Relaxed structures: KLiSO4

In KLiSO4, one O atom in 24 (2-fold site) was replaced by N, P or Cl. All runs used one cell of 42 atoms, in which the atoms and the lattice relaxed.

KLiSO4 (P63), relaxed in r2SCAN:
{"group": "P6_3", "cell": {"a": 5.109, "c": 8.711}, "sites": [["K", "2a", 0, 0, 0.4961], ["Li", "2b", "1/3", "2/3", 0.6832], ["O", "2b", "1/3", "2/3", 0.4644], ["O", "6c", 0.0574, 0.3946, 0.2393], ["S", "2b", "1/3", "2/3", 0.2945]]}

KLiSO4 (P63), relaxed in PBEsol:
{"group": "P6_3", "cell": {"a": 5.122, "c": 8.709}, "sites": [["K", "2a", 0, 0, 0.004], ["Li", "2b", "1/3", "2/3", 0.3158], ["O", "2b", "1/3", "2/3", 0.5349], ["O", "6c", 0.0575, 0.6648, 0.7611], ["S", "2b", "1/3", "2/3", 0.7057]]}

KLiSO4 (P63), relaxed in HSE03:
{"group": "P6_3", "cell": {"a": 5.157, "c": 8.732}, "sites": [["K", "2a", 0, 0, 0.4979], ["Li", "2b", "1/3", "2/3", 0.6831], ["O", "2b", "1/3", "2/3", 0.4631], ["O", "6c", 0.0582, 0.4012, 0.2393], ["S", "2b", "1/3", "2/3", 0.2942]]}

KLiSO4 (P63), relaxed in HSE06:
{"group": "P6_3", "cell": {"a": 5.156, "c": 8.731}, "sites": [["K", "2a", 0, 0, 0.0021], ["Li", "2b", "1/3", "2/3", 0.3169], ["O", "2b", "1/3", "2/3", 0.5369], ["O", "6c", 0.0582, 0.6569, 0.7607], ["S", "2b", "1/3", "2/3", 0.7058]]}

N substituting for O (2-fold site) in KLiSO4 (P63), 1 in 24, spin-polarized, relaxed in r2SCAN:
{"group": "P3", "cell": {"a": 8.855, "c": 8.764}, "sites": [["K", "3d", 0.3324, 0.3319, 0.0017], ["K", "3d", 0.333, 0.3327, 0.505], ["Li", "1a", 0, 0, 0.8185], ["Li", "1b", "1/3", "2/3", 0.811], ["Li", "1c", "2/3", "1/3", 0.8165], ["Li", "3d", 0.333, 0.0036, 0.318], ["N", "1b", "1/3", "2/3", 0.037], ["O", "1a", 0, 0, 0.0367], ["O", "1c", "2/3", "1/3", 0.0341], ["O", "3d", 0.0895, 0.1826, 0.2605], ["O", "3d", 0.1509, 0.5722, 0.2702], ["O", "3d", 0.183, 0.4265, 0.7528], ["O", "3d", 0.2397, 0.0887, 0.7629], ["O", "3d", 0.3356, 0.009, 0.5352], ["O", "3d", 0.484, 0.2415, 0.2578], ["O", "3d", 0.5155, 0.0928, 0.7606], ["S", "1a", 0, 0, 0.2057], ["S", "1b", "1/3", "2/3", 0.2128], ["S", "1c", "2/3", "1/3", 0.2031], ["S", "3d", 0.3336, 0.0017, 0.7042]]}

N substituting for O (2-fold site) in KLiSO4 (P63), 1 in 24, spin-polarized, relaxed in PBEsol:
{"group": "P3", "cell": {"a": 8.878, "c": 8.761}, "sites": [["K", "3d", 0.0003, 0.3341, 0.5052], ["K", "3d", 0.001, 0.3338, 0.0017], ["Li", "1a", 0, 0, 0.8109], ["Li", "1b", "1/3", "2/3", 0.8178], ["Li", "1c", "2/3", "1/3", 0.8154], ["Li", "3d", 0.0005, 0.6628, 0.317], ["N", "1a", 0, 0, 0.0364], ["O", "1b", "1/3", "2/3", 0.0361], ["O", "1c", "2/3", "1/3", 0.0331], ["O", "3d", 0.0908, 0.8502, 0.7529], ["O", "3d", 0.0928, 0.5767, 0.7642], ["O", "3d", 0.1829, 0.0944, 0.2707], ["O", "3d", 0.241, 0.7575, 0.2611], ["O", "3d", 0.3431, 0.3413, 0.5346], ["O", "3d", 0.4256, 0.2426, 0.7606], ["O", "3d", 0.5744, 0.1502, 0.258], ["S", "1a", 0, 0, 0.2125], ["S", "1b", "1/3", "2/3", 0.2059], ["S", "1c", "2/3", "1/3", 0.203], ["S", "3d", 0.3353, 0.335, 0.7044]]}

N substituting for O (2-fold site) in KLiSO4 (P63), 1 in 24, spin-polarized, relaxed in HSE03:
{"group": "P3", "cell": {"a": 8.941, "c": 8.788}, "sites": [["K", "3d", 0.3337, 0.3332, 0.4969], ["K", "3d", 0.3344, 0.3329, 0.0005], ["Li", "1a", 0, 0, 0.1835], ["Li", "1b", "1/3", "2/3", 0.1893], ["Li", "1c", "2/3", "1/3", 0.181], ["Li", "3d", 0.3336, 0.0043, 0.6817], ["N", "1b", "1/3", "2/3", 0.9617], ["O", "1a", 0, 0, 0.9649], ["O", "1c", "2/3", "1/3", 0.9617], ["O", "3d", 0.0851, 0.2388, 0.2394], ["O", "3d", 0.0951, 0.5138, 0.2483], ["O", "3d", 0.1801, 0.0867, 0.7425], ["O", "3d", 0.2366, 0.4868, 0.7296], ["O", "3d", 0.3313, 0.0085, 0.4633], ["O", "3d", 0.4288, 0.1797, 0.2361], ["O", "3d", 0.5717, 0.1533, 0.7392], ["S", "1a", 0, 0, 0.797], ["S", "1b", "1/3", "2/3", 0.7858], ["S", "1c", "2/3", "1/3", 0.7938], ["S", "3d", 0.3331, 0.0018, 0.2956]]}

P substituting for O (2-fold site) in KLiSO4 (P63), 1 in 24, spin-polarized, relaxed in r2SCAN:
{"group": "P3", "cell": {"a": 8.982, "c": 8.997}, "sites": [["K", "3d", 0.0039, 0.6676, 0.4982], ["K", "3d", 0.3339, 0.307, 0.0029], ["Li", "1a", 0, 0, 0.1846], ["Li", "1b", "1/3", "2/3", 0.2569], ["Li", "1c", "2/3", "1/3", 0.1778], ["Li", "3d", 0.3342, 0.0152, 0.6747], ["O", "1a", 0, 0, 0.9683], ["O", "1c", "2/3", "1/3", 0.9568], ["O", "3d", 0.0859, 0.2397, 0.2356], ["O", "3d", 0.098, 0.5115, 0.2842], ["O", "3d", 0.1803, 0.0908, 0.7503], ["O", "3d", 0.2215, 0.4893, 0.6842], ["O", "3d", 0.3123, 0.0316, 0.4627], ["O", "3d", 0.4322, 0.1751, 0.2302], ["O", "3d", 0.5719, 0.1532, 0.7379], ["P", "1b", "1/3", "2/3", 0.9686], ["S", "1a", 0, 0, 0.8031], ["S", "1b", "1/3", "2/3", 0.74], ["S", "1c", "2/3", "1/3", 0.7915], ["S", "3d", 0.3278, 0.0054, 0.3023]]}

P substituting for O (2-fold site) in KLiSO4 (P63), 1 in 24, spin-polarized, relaxed in PBEsol:
{"group": "P3", "cell": {"a": 8.998, "c": 8.987}, "sites": [["K", "3d", 0.0038, 0.6681, 0.498], ["K", "3d", 0.3336, 0.3087, 0.0019], ["Li", "1a", 0, 0, 0.1866], ["Li", "1b", "1/3", "2/3", 0.2591], ["Li", "1c", "2/3", "1/3", 0.1772], ["Li", "3d", 0.3346, 0.0149, 0.6757], ["O", "1a", 0, 0, 0.9702], ["O", "1c", "2/3", "1/3", 0.9569], ["O", "3d", 0.0878, 0.2404, 0.2369], ["O", "3d", 0.0975, 0.5123, 0.2839], ["O", "3d", 0.181, 0.0914, 0.7509], ["O", "3d", 0.223, 0.4883, 0.6847], ["O", "3d", 0.3152, 0.0347, 0.4631], ["O", "3d", 0.4311, 0.1748, 0.2269], ["O", "3d", 0.5729, 0.1525, 0.7368], ["P", "1b", "1/3", "2/3", 0.9702], ["S", "1a", 0, 0, 0.804], ["S", "1b", "1/3", "2/3", 0.7412], ["S", "1c", "2/3", "1/3", 0.7906], ["S", "3d", 0.3282, 0.0058, 0.3018]]}

P substituting for O (2-fold site) in KLiSO4 (P63), 1 in 24, spin-polarized, relaxed in HSE03:
{"group": "P3", "cell": {"a": 9.063, "c": 9.043}, "sites": [["K", "3d", 0.0064, 0.6682, 0.4988], ["K", "3d", 0.3329, 0.3068, 0.9949], ["Li", "1a", 0, 0, 0.8244], ["Li", "1b", "1/3", "2/3", 0.74], ["Li", "1c", "2/3", "1/3", 0.8123], ["Li", "3d", 0.332, 0.0151, 0.3264], ["O", "1a", 0, 0, 0.0456], ["O", "1c", "2/3", "1/3", 0.0314], ["O", "3d", 0.0808, 0.1776, 0.2624], ["O", "3d", 0.1594, 0.5512, 0.3193], ["O", "3d", 0.1757, 0.4343, 0.7134], ["O", "3d", 0.2325, 0.0691, 0.7752], ["O", "3d", 0.3457, 0.0532, 0.5394], ["O", "3d", 0.4887, 0.2413, 0.2476], ["O", "3d", 0.5111, 0.0962, 0.7597], ["P", "1b", "1/3", "2/3", 0.0358], ["S", "1a", 0, 0, 0.2093], ["S", "1b", "1/3", "2/3", 0.2642], ["S", "1c", "2/3", "1/3", 0.1951], ["S", "3d", 0.3373, 0.0108, 0.6976]]}

Cl substituting for O (2-fold site) in KLiSO4 (P63), 1 in 24, spin-polarized, relaxed in r2SCAN:
{"group": "P3", "cell": {"a": 8.973, "c": 9.114}, "sites": [["Cl", "1c", "2/3", "1/3", 0.9939], ["K", "3d", 0.0113, 0.3309, 0.9917], ["K", "3d", 0.3427, 0.0081, 0.5034], ["Li", "1a", 0, 0, 0.8241], ["Li", "1b", "1/3", "2/3", 0.8153], ["Li", "1c", "2/3", "1/3", 0.7437], ["Li", "3d", 0.0247, 0.6947, 0.3297], ["O", "1a", 0, 0, 0.0429], ["O", "1b", "1/3", "2/3", 0.0297], ["O", "3d", 0.0655, 0.7098, 0.5397], ["O", "3d", 0.0756, 0.8401, 0.7739], ["O", "3d", 0.0942, 0.5797, 0.7615], ["O", "3d", 0.1802, 0.0946, 0.2594], ["O", "3d", 0.2377, 0.4861, 0.2451], ["O", "3d", 0.4303, 0.2555, 0.7056], ["O", "3d", 0.5382, 0.3797, 0.3364], ["S", "1a", 0, 0, 0.206], ["S", "1b", "1/3", "2/3", 0.1927], ["S", "1c", "2/3", "1/3", 0.2861], ["S", "3d", 0.0149, 0.6747, 0.6961]]}

Cl substituting for O (2-fold site) in KLiSO4 (P63), 1 in 24, spin-polarized, relaxed in PBEsol:
{"group": "P3", "cell": {"a": 8.989, "c": 9.109}, "sites": [["Cl", "1b", "1/3", "2/3", 0.005], ["K", "3d", 0.0082, 0.6667, 0.4959], ["K", "3d", 0.3346, 0.322, 0.0079], ["Li", "1a", 0, 0, 0.1873], ["Li", "1b", "1/3", "2/3", 0.2569], ["Li", "1c", "2/3", "1/3", 0.175], ["Li", "3d", 0.3366, 0.0268, 0.6713], ["O", "1a", 0, 0, 0.9725], ["O", "1c", "2/3", "1/3", 0.9573], ["O", "3d", 0.0883, 0.2396, 0.2405], ["O", "3d", 0.0961, 0.5094, 0.2926], ["O", "3d", 0.1812, 0.0955, 0.756], ["O", "3d", 0.2079, 0.4899, 0.6644], ["O", "3d", 0.3158, 0.0463, 0.4607], ["O", "3d", 0.4302, 0.1735, 0.2228], ["O", "3d", 0.5726, 0.1524, 0.7398], ["S", "1a", 0, 0, 0.8085], ["S", "1b", "1/3", "2/3", 0.7161], ["S", "1c", "2/3", "1/3", 0.7934], ["S", "3d", 0.3276, 0.0087, 0.3033]]}

Cl substituting for O (2-fold site) in KLiSO4 (P63), 1 in 24, spin-polarized, relaxed in HSE03:
{"group": "P3", "cell": {"a": 9.044, "c": 9.164}, "sites": [["Cl", "1b", "1/3", "2/3", 0.0039], ["K", "3d", 0.0076, 0.6644, 0.4973], ["K", "3d", 0.335, 0.3218, 0.0103], ["Li", "1a", 0, 0, 0.1872], ["Li", "1b", "1/3", "2/3", 0.2544], ["Li", "1c", "2/3", "1/3", 0.1738], ["Li", "3d", 0.336, 0.0263, 0.6697], ["O", "1a", 0, 0, 0.9701], ["O", "1c", "2/3", "1/3", 0.9545], ["O", "3d", 0.0823, 0.2368, 0.2424], ["O", "3d", 0.0989, 0.5065, 0.2945], ["O", "3d", 0.1785, 0.0891, 0.7565], ["O", "3d", 0.2073, 0.4933, 0.6635], ["O", "3d", 0.3196, 0.0491, 0.4587], ["O", "3d", 0.4331, 0.1699, 0.2231], ["O", "3d", 0.5691, 0.1555, 0.7401], ["S", "1a", 0, 0, 0.8085], ["S", "1b", "1/3", "2/3", 0.7128], ["S", "1c", "2/3", "1/3", 0.793], ["S", "3d", 0.3287, 0.0093, 0.3038]]}

Cl substituting for O (2-fold site) in KLiSO4 (P63), 1 in 24, spin-polarized, relaxed in HSE06:
{"group": "P3", "cell": {"a": 9.041, "c": 9.161}, "sites": [["Cl", "1b", "1/3", "2/3", 0.0038], ["K", "3d", 0.0079, 0.6646, 0.4974], ["K", "3d", 0.3351, 0.3219, 0.0103], ["Li", "1a", 0, 0, 0.1871], ["Li", "1b", "1/3", "2/3", 0.2543], ["Li", "1c", "2/3", "1/3", 0.1739], ["Li", "3d", 0.3362, 0.0266, 0.6697], ["O", "1a", 0, 0, 0.97], ["O", "1c", "2/3", "1/3", 0.9545], ["O", "3d", 0.0823, 0.2368, 0.2425], ["O", "3d", 0.0989, 0.5065, 0.2946], ["O", "3d", 0.1785, 0.0892, 0.7564], ["O", "3d", 0.2069, 0.4935, 0.6634], ["O", "3d", 0.3195, 0.0491, 0.4587], ["O", "3d", 0.4331, 0.1698, 0.2231], ["O", "3d", 0.5694, 0.1555, 0.7401], ["S", "1a", 0, 0, 0.8085], ["S", "1b", "1/3", "2/3", 0.7127], ["S", "1c", "2/3", "1/3", 0.793], ["S", "3d", 0.3286, 0.0092, 0.3039]]}
